Relaxed structures: ZrTi2WN2

Films of ZrTi2WN2 with (010) faces were cut to different thicknesses. Each has the bulk's composition, and bare surfaces. Indices refer to the conventional cell of the ordered crystal (Amm2). The in-plane lattice was held at the bulk's, and all atoms relaxed.

ZrTi2WN2 (Amm2), relaxed in PBEsol (Quantum ESPRESSO):
{"group": "Amm2", "cell": {"a": 3.063, "b": 6.915, "c": 7.262}, "sites": [["N", "2a", 0, 0, 0.0076], ["N", "2b", 0.5, 0, 0.4887], ["Ti", "4e", 0.5, 0.2037, 0.0021], ["W", "2a", 0, 0, 0.2886], ["Zr", "2a", 0, 0, 0.7111]]}

The (010) surface of ZrTi2WN2 (Amm2), 3.5 Å film, relaxed in r2SCAN (VASP):
6
Lattice="7.3163 0 0 0 3.0895 0 0 0 15.8177" pbc="T T F"
Ti 3.547 1.545 6.598
W 1.54 0 7.909
N 3.632 0 7.909
Zr 5.882 0 7.909
N 0.142 1.545 7.909
Ti 3.547 1.545 9.22

The (010) surface of ZrTi2WN2 (Amm2), 3.5 Å film, relaxed in PBEsol (Quantum ESPRESSO):
6
Lattice="7.2618 0 0 0 3.0629 0 0 0 15.8177" pbc="T T F"
Ti 3.519 1.531 6.604
W 1.528 0 7.909
N 3.609 0 7.909
Zr 5.839 0 7.909
N 0.141 1.531 7.909
Ti 3.519 1.531 9.214

The (010) surface of ZrTi2WN2 (Amm2), 6.9 Å film, relaxed in r2SCAN (VASP):
12
Lattice="7.3163 0 0 0 3.0895 0 0 0 19.2761" pbc="T T F"
Ti 3.385 1.545 6.646
Zr 5.88 0 7.717
N 0.152 1.545 7.739
N 3.642 0 7.902
W 1.533 0 8.105
Ti 3.699 1.545 9.356
Ti 0.041 1.545 9.92
W 5.191 0 11.171
N 7.3 0 11.374
N 3.81 1.545 11.537
Zr 2.222 0 11.559
Ti 7.043 1.545 12.63

The (010) surface of ZrTi2WN2 (Amm2), 6.9 Å film, relaxed in PBEsol (Quantum ESPRESSO):
12
Lattice="7.2618 0 0 0 3.0629 0 0 0 19.2761" pbc="T T F"
Ti 3.377 1.531 6.66
Zr 5.833 0 7.754
N 0.152 1.531 7.763
N 3.608 0 7.918
W 1.518 0 8.116
Ti 3.666 1.531 9.347
Ti 0.035 1.531 9.93
W 5.149 0 11.16
N 7.239 0 11.358
Zr 2.202 0 11.522
N 3.783 1.531 11.513
Ti 7.008 1.531 12.616

The (010) surface of ZrTi2WN2 (Amm2), 10.4 Å film, relaxed in r2SCAN (VASP):
18
Lattice="7.3163 0 0 0 3.0895 0 0 0 22.7344" pbc="T T F"
Ti 3.377 1.545 6.657
Zr 5.94 0 7.618
N 0.224 1.545 7.765
N 3.695 0 7.893
W 1.564 0 8.212
Ti 3.883 1.545 9.332
Ti 7.082 1.545 9.932
Zr 2.034 0 11.367
W 5.136 0 11.367
N 7.16 0 11.367
N 3.642 1.545 11.367
Ti 7.082 1.545 12.803
Ti 3.883 1.545 13.403
W 1.564 0 14.522
N 3.695 0 14.842
N 0.224 1.545 14.97
Zr 5.94 0 15.116
Ti 3.377 1.545 16.078

The (010) surface of ZrTi2WN2 (Amm2), 10.4 Å film, relaxed in PBEsol (Quantum ESPRESSO):
18
Lattice="7.2618 0 0 0 3.0629 0 0 0 22.7344" pbc="T T F"
Ti 3.352 1.531 6.687
Zr 5.888 0 7.661
N 0.217 1.531 7.796
N 3.654 0 7.926
W 1.547 0 8.24
Ti 3.85 1.531 9.334
Ti 7.039 1.531 9.948
Zr 2.038 0 11.367
W 5.104 0 11.367
N 7.121 0 11.367
N 3.632 1.531 11.367
Ti 7.039 1.531 12.786
Ti 3.85 1.531 13.4
W 1.547 0 14.494
N 3.654 0 14.809
N 0.217 1.531 14.938
Zr 5.888 0 15.074
Ti 3.352 1.531 16.047

The (010) surface of ZrTi2WN2 (Amm2), 13.8 Å film, relaxed in r2SCAN (VASP):
24
Lattice="7.3163 0 0 0 3.0895 0 0 0 26.1928" pbc="T T F"
Ti 3.417 1.545 6.648
Zr 6.007 0 7.518
N 0.28 1.545 7.745
N 3.766 0 7.889
W 1.62 0 8.208
Ti 3.991 1.545 9.317
Ti 7.012 1.545 9.91
Zr 2.028 0 11.222
N 7.143 0 11.324
N 3.635 1.545 11.356
W 5.104 0 11.508
Ti 7.211 1.545 12.768
Ti 3.553 1.545 13.424
W 1.446 0 14.685
N 7.293 1.545 14.837
N 3.485 0 14.869
Zr 5.686 0 14.971
Ti 3.354 1.545 16.282
Ti 0.332 1.545 16.876
W 5.278 0 17.985
N 0.108 0 18.304
N 3.938 1.545 18.448
Zr 2.349 0 18.675
Ti 7.075 1.545 19.545

The (010) surface of ZrTi2WN2 (Amm2), 13.8 Å film, relaxed in PBEsol (Quantum ESPRESSO):
24
Lattice="7.2618 0 0 0 3.0629 0 0 0 26.1928" pbc="T T F"
Ti 3.386 1.531 6.701
Zr 5.949 0 7.586
N 0.268 1.531 7.799
N 3.72 0 7.942
W 1.598 0 8.26
Ti 3.951 1.531 9.342
Ti 6.968 1.531 9.944
Zr 2.029 0 11.245
N 7.103 0 11.342
N 3.622 1.531 11.374
W 5.073 0 11.514
Ti 7.166 1.531 12.765
Ti 3.535 1.531 13.428
W 1.442 0 14.679
N 7.253 1.531 14.819
N 3.472 0 14.851
Zr 5.66 0 14.948
Ti 3.337 1.531 16.249
Ti 0.32 1.531 16.851
W 5.228 0 17.933
N 0.089 0 18.25
N 3.899 1.531 18.393
Zr 2.318 0 18.606
Ti 7.017 1.531 19.491
